Hexagonal TaMoRe2Te8 from first principles

This crystal was modelled from TaMoRe2S8 (P-6m2; itself made from MoS2 by substitution) by replacing S by Te.

We optimised the atoms and lattice with plane-wave rev-vdW-DF2 in VASP, keeping the symmetry.

Computing times, on virtual CPUs of a shared Intel Xeon server
Method | k-points | One run
rev-vdW-DF2 (VASP) | 10×10×1 | 3 min on 16 CPUs
One run is the wall time to compute the 12-atom cell from scratch, at fixed geometry with those k-points, plus any analysis of its bands, orbitals and charges, which differs between methods.

A machine-learned potential finds that this structure, once disturbed, distorts and gains at least 48 meV per atom. The density of states is a broadened average over interpolated bands, and can be 20% or more from the value at the Fermi level itself.

The crystal is hexagonal (P-6m2). Its primitive cell in POSCAR format:
TaMoRe2Te8
1.0
3.6303 0 0
-1.8151 3.1439 0
0 0 27.1896
Te Mo Ta Re
8 1 1 2
Direct
0.6667 0.3333 0.1889
0.3333 0.6667 0.0654
0.6667 0.3333 0.3141
0.3333 0.6667 0.9346
0.6667 0.3333 0.6859
0.3333 0.6667 0.5679
0.6667 0.3333 0.8111
0.3333 0.6667 0.4321
0.6667 0.3333 0
0.6667 0.3333 0.5
0.3333 0.6667 0.2511
0.3333 0.6667 0.7489

Property | rev-vdW-DF2
Formation energy (eV/atom) | −0.039
Volume per atom (Å³) | 25.86
Density of states within 0.4 eV of E_F (states/eV per atom) | 0.67

It has no band gap in rev-vdW-DF2.